Crystal record: ZnSnBiSb (Cc)

This crystal was modelled from ZnSnAsSb (Cc) by replacing As by Bi.

GPAW relaxed the cell in PBEsol, with GPAW's PBE PAW data sets, plane waves to 550 eV, Gaussian smearing of 0.1 eV. A copy was also relaxed with the machine-learned potential PET-OMAD-S, r2SCAN (VASP) and SG4 (VASP).

Computing times, on virtual CPUs of a shared Intel Xeon server
Method | k-points | One run
PBEsol (GPAW) | 6×6×6 | 5.2 min on 8 CPUs
SG4 (VASP) | 6×6×6 | not given
r2SCAN (VASP) | 6×6×6 | not given
HSE06 (VASP) | 6×6×6 | not given
PET-OMAD-S | n/a | under 1 s on 1 CPU
One run is the wall time to compute the 8-atom cell from scratch, at fixed geometry with those k-points, plus any analysis of its bands, orbitals and charges, which differs between methods. HSE06 (VASP) takes its exact exchange from every second k-point along each axis.

SG4 is a GGA for solids, built on the semiclassical atom's expansion to fourth order. The density of states is a broadened average over interpolated bands, and can be 20% or more from the value at the Fermi level itself.

The crystal is monoclinic (Cc). Its primitive cell in JSON:
{"lattice_angstrom": [[4.4934, -4.4958, -0.0136], [4.4934, 4.4958, -0.0136], [-4.4963, 0.0, 6.4116]], "species": ["Zn", "Zn", "Bi", "Bi", "Sn", "Sn", "Sb", "Sb"], "fractional": [[0.9059, 0.1266, 0.9988], [0.1266, 0.9059, 0.4988], [0.7966, 0.5051, 0.2495], [0.5051, 0.7966, 0.7495], [0.6325, 0.3848, 0.5007], [0.3848, 0.6325, 0.0007], [0.0067, 0.2396, 0.7509], [0.2396, 0.0067, 0.2509]]}

Method | Formation energy (eV/atom) | Volume per atom (Å³) | Bulk modulus (GPa) | Density of states within 0.4 eV of E_F (states/eV per atom)
PBEsol | 0.043 | 32.31 | n/a | 0.10
PET-OMAD-S | 0.041 | 32.34 | 41 | n/a
r2SCAN | −0.029 | 33.08 | n/a | n/a
SG4 | 0.083 | 32.35 | n/a | 0.10

It has no band gap in PBEsol.

At 0 K, PET-OMAD-S finds no imaginary vibration in a supercell of 64 atoms. In PBEsol it is unstable against its elements.